Relaxed structures: CuGeO3

In CuGeO3, one O atom in 18 (3-fold site) was replaced by N, F or S. All runs used one cell of 30 atoms, in which the atoms and the lattice relaxed.

N substituting for O (3-fold site) in CuGeO3 (Pmma), 1 in 18, spin-polarized, not the ground state, relaxed in rVV10 (doubtful):
30
Lattice="-0.0171 2.9934 4.9269 -0.0192 -5.9855 4.9261 8.3798 0.002 -0.0303" pbc="T T T"
Cu 0.005 0.003 0.021
O 6.25 -0.011 1.765
Ge 2.129 -1.485 2.119
Ge 6.258 -1.497 2.793
Ge 6.307 1.497 2.767
O 2.084 -2.989 3.127
O 2.117 0.006 3.135
O 4.801 -4.48 3.809
O 7.736 -4.494 3.802
O 4.794 -1.507 3.806
O 7.727 -1.495 3.812
O 4.866 1.5 3.822
O 7.769 1.505 3.804
Cu 4.17 -2.996 4.927
Cu 8.358 -2.99 4.917
Cu 0.005 0 4.925
Cu 4.182 0.005 4.896
N 0.417 -4.489 6.039
O 3.502 -4.496 5.996
O 0.636 -1.509 6.013
O 3.555 -1.484 6.02
O 0.64 1.517 6.013
O 3.559 1.494 6.011
O 6.223 -2.983 6.684
O 6.268 0.004 6.691
Ge 2.007 -4.489 6.993
Ge 2.103 -1.503 7.049
Ge 6.237 -1.494 7.71
O 2.098 -2.999 8.057
Cu 4.16 -2.993 9.831

N substituting for O (3-fold site) in CuGeO3 (Pmma), 1 in 18, spin-polarized, not the ground state, relaxed in r2SCAN+rVV10:
30
Lattice="0.0102 2.9387 4.8156 0.0098 -5.8748 4.8141 8.2522 0.0004 0.0179" pbc="T T T"
Cu 4.132 0.004 0.034
O 6.183 -0.001 1.739
Ge 2.042 -1.467 2.099
Ge 6.19 -1.469 2.743
Ge 6.199 1.47 2.737
O 2.051 -2.936 3.099
O 2.076 -0.012 3.127
O 4.746 -4.406 3.744
O 7.588 -4.406 3.713
O 7.677 1.472 3.676
O 4.767 -1.469 3.752
O 7.606 -1.471 3.76
O 4.816 1.471 3.792
Cu 0.013 -2.953 4.816
Cu 4.133 -2.938 4.837
Cu 0.02 0.003 4.795
Cu 4.136 -0.002 4.842
N 0.726 -4.408 5.763
O 0.649 -1.46 5.897
O 3.494 -1.471 5.918
O 0.63 1.466 5.9
O 3.475 1.472 5.906
O 3.542 -4.404 5.958
O 6.178 -2.941 6.541
O 6.177 0.009 6.544
Ge 2.098 -4.406 6.949
Ge 2.063 -1.469 6.918
Ge 6.17 -1.466 7.537
O 2.09 -2.927 7.942
Cu 0.04 -2.923 9.608

F substituting for O (3-fold site) in CuGeO3 (Pmma), 1 in 18, spin-polarized, not the ground state, relaxed in r2SCAN+D3(BJ):
30
Lattice="-0.0213 2.9551 4.9638 -0.0355 -5.9134 4.9656 7.9401 0.0131 -0.0448" pbc="T T T"
O 5.911 0.001 1.722
Ge 1.946 -1.468 2.103
Ge 5.743 1.467 2.7
Ge 5.963 -1.459 2.75
O 2.001 -2.942 3.096
O 1.978 -0.034 3.151
O 4.149 1.475 3.559
O 7.393 -1.43 3.74
O 4.581 -4.441 3.784
O 4.564 -1.433 3.798
O 7.403 -4.416 3.897
O 6.885 1.42 3.997
Cu 3.964 -2.931 4.857
Cu 3.873 -0.019 4.937
Cu 7.865 2.911 4.891
Cu 0 -2.916 4.959
Cu 7.789 -0.003 4.956
O 3.508 -4.394 6.02
O 3.314 -1.522 6.033
O 3.33 1.5 6.013
O 0.476 -1.474 6.132
O 0.511 1.467 6.054
F 0.905 -4.406 6.244
O 5.975 -2.948 6.768
O 5.944 -0.008 6.769
Ge 1.929 -1.478 7.095
Ge 2.46 -4.418 7.399
Ge 6.005 -1.474 7.771
O 1.943 -2.905 8.163
Cu 3.889 -2.942 9.854

F substituting for O (3-fold site) in CuGeO3 (Pmma), 1 in 18, spin-polarized, not the ground state, relaxed in rVV10:
30
Lattice="-0.0113 3.0164 5.0531 -0.0241 -6.0364 5.0552 8.0567 0.0118 -0.0283" pbc="T T T"
O 6.025 0.002 1.769
Ge 1.975 -1.499 2.142
Ge 6.052 -1.491 2.82
Ge 5.855 1.501 2.767
O 2.014 -3.007 3.155
O 1.989 -0.033 3.217
O 4.226 1.504 3.657
O 7.522 -1.468 3.825
O 4.619 -4.538 3.852
O 4.611 -1.463 3.874
O 7.515 -4.507 3.988
O 7.034 1.466 4.081
Cu 4.026 -2.995 4.955
Cu 3.949 -0.017 5.048
Cu 7.929 -0.003 5.048
Cu 7.997 2.984 4.998
Cu -0.003 -2.981 5.051
O 3.607 -4.49 6.15
O 3.421 1.529 6.147
O 3.403 -1.553 6.161
O 0.483 -1.512 6.232
O 0.524 1.506 6.151
F 0.922 -4.507 6.315
O 6.091 -3.008 6.895
O 6.045 -0.007 6.901
Ge 1.967 -1.513 7.218
Ge 2.508 -4.514 7.537
Ge 6.097 -1.505 7.926
O 1.962 -2.974 8.312
Cu 3.969 -3.007 10.049

F substituting for O (3-fold site) in CuGeO3 (Pmma), 1 in 18, spin-polarized, not the ground state, relaxed in r2SCAN+rVV10:
30
Lattice="-0.0157 2.9582 4.9526 -0.0299 -5.9177 4.9532 7.8955 0.0131 -0.036" pbc="T T T"
O 5.884 0.002 1.707
Ge 1.935 -1.469 2.115
Ge 5.934 -1.46 2.736
Ge 5.718 1.469 2.685
O 1.989 -2.945 3.107
O 1.959 -0.033 3.163
O 4.132 1.477 3.56
O 7.364 -1.434 3.73
O 4.554 -4.446 3.772
O 4.538 -1.432 3.789
O 7.37 -4.417 3.889
O 6.868 1.423 3.976
Cu 3.943 -2.933 4.848
Cu 3.865 -0.017 4.94
Cu 7.757 -0.003 4.944
Cu 7.833 2.915 4.883
Cu 0 -2.918 4.95
O 3.495 -4.396 6.014
O 3.305 -1.525 6.031
O 0.514 1.468 6.041
O 3.329 1.504 6.018
O 0.47 -1.473 6.125
F 0.892 -4.409 6.24
O 5.953 -2.949 6.74
O 5.915 -0.006 6.742
Ge 1.92 -1.479 7.094
Ge 2.447 -4.421 7.396
Ge 5.983 -1.474 7.744
O 1.929 -2.908 8.162
Cu 3.884 -2.943 9.84

S substituting for O (3-fold site) in CuGeO3 (Pmma), 1 in 18, spin-polarized, not the ground state, relaxed in r2SCAN+D3(BJ):
30
Lattice="-0.0987 2.9534 4.9269 -0.1047 -5.9185 4.934 8.3097 0.0054 -0.1665" pbc="T T T"
O 5.991 -0.013 1.694
Ge 2.07 -1.477 2.006
Ge 6.143 -1.478 2.685
Ge 5.91 1.464 2.662
O 2.09 -2.947 2.997
O 2.234 -0.113 3.129
O 7.663 -1.428 3.535
O 4.319 1.471 3.516
O 4.852 -4.437 3.839
O 4.819 -1.467 3.82
O 7.041 1.438 3.979
Cu 8.119 -0.001 4.739
Cu 8.138 2.901 4.72
Cu 0.025 -2.914 4.783
Cu 3.993 -0.02 4.821
Cu 4.152 -2.942 4.863
O 3.502 -4.423 5.907
O 0.619 -1.448 5.897
O 0.549 1.443 5.92
O 3.38 1.48 5.885
O 3.456 -1.487 5.957
S 0.354 -4.416 6.362
O 6.022 -0.013 6.645
O 5.929 -2.959 6.662
Ge 2.011 -1.476 6.948
Ge 2.423 -4.435 7.276
Ge 6.08 -1.485 7.64
O 2.142 -2.843 8.076
O 7.608 -1.507 8.49
Cu 3.918 -2.955 9.734

S substituting for O (3-fold site) in CuGeO3 (Pmma), 1 in 18, spin-polarized, not the ground state, relaxed in rVV10:
30
Lattice="-0.0787 3.018 5.0562 -0.0838 -6.0484 5.0639 8.33 0.0047 -0.1362" pbc="T T T"
O 6.064 -0.021 1.762
Ge 2.059 -1.505 2.078
Ge 5.956 1.498 2.736
Ge 6.174 -1.513 2.785
O 2.063 -3.014 3.083
O 2.195 -0.104 3.224
O 4.344 1.502 3.647
O 7.754 -4.551 3.715
O 7.711 -1.464 3.693
O 4.817 -4.526 3.911
O 4.789 -1.503 3.905
O 7.154 1.476 4.051
Cu 0.043 -2.976 4.907
Cu 8.15 -0.003 4.916
Cu 8.191 2.963 4.86
Cu 4.179 -3.006 4.997
Cu 4.014 -0.026 4.982
O 3.654 -4.518 6.129
O 0.584 -1.503 6.079
O 3.5 -1.533 6.143
O 0.501 1.49 6.111
O 3.415 1.514 6.064
S 0.418 -4.518 6.448
O 6.098 -0.009 6.84
O 6.028 -3.017 6.854
Ge 2.025 -1.517 7.152
Ge 2.506 -4.534 7.494
Ge 6.125 -1.512 7.859
O 2.118 -2.92 8.307
Cu 3.971 -3.015 10.017

S substituting for O (3-fold site) in CuGeO3 (Pmma), 1 in 18, spin-polarized, not the ground state, relaxed in r2SCAN+rVV10:
30
Lattice="-0.0894 2.9555 4.9204 -0.0951 -5.9214 4.9268 8.2602 0.0051 -0.1515" pbc="T T T"
O 5.962 -0.014 1.687
Ge 2.053 -1.476 2.022
Ge 6.115 -1.479 2.679
Ge 5.883 1.466 2.653
O 2.071 -2.949 3.012
O 2.213 -0.112 3.147
O 7.634 -1.428 3.532
O 4.295 1.472 3.52
O 4.825 -4.439 3.834
O 4.791 -1.467 3.816
O 7.007 1.44 3.979
Cu 8.079 -0.001 4.742
Cu 8.107 2.902 4.718
Cu 0.041 -2.915 4.769
Cu 3.98 -0.02 4.832
Cu 4.134 -2.942 4.864
O 3.506 -4.425 5.917
O 0.614 -1.449 5.895
O 0.551 1.444 5.914
O 3.379 1.481 5.901
O 3.448 -1.489 5.969
S 0.364 -4.42 6.348
O 5.909 -2.959 6.647
O 6.003 -0.012 6.63
Ge 2 -1.478 6.957
Ge 2.427 -4.437 7.288
Ge 6.062 -1.484 7.627
O 2.128 -2.845 8.088
O 7.591 -1.507 8.479
Cu 3.917 -2.956 9.735
